Relaxed structures: GeSiO4

In GeSiO4, every Ge atom was replaced by C, Ti or Sn. Each began in the structure of GeSiO4, and the atoms and the lattice relaxed within its symmetry.

CSiO4 (I-4), relaxed in PBE (VASP):
{"group": "I-4", "cell": {"a": 4.435, "c": 6.609}, "sites": [["C", "2a", 0, 0, 0], ["O", "8g", 0.1404, 0.2194, 0.1183], ["Si", "2c", 0, 0.5, 0.25]]}

TiSiO4 (I-4), held on the lattice of GeSiO4, relaxed in PBE (VASP):
{"group": "I-4", "cell": {"a": 5.048, "c": 7.506}, "sites": [["O", "8g", 0.1379, 0.2686, 0.1299], ["Si", "2c", 0, 0.5, 0.25], ["Ti", "2a", 0, 0, 0]]}
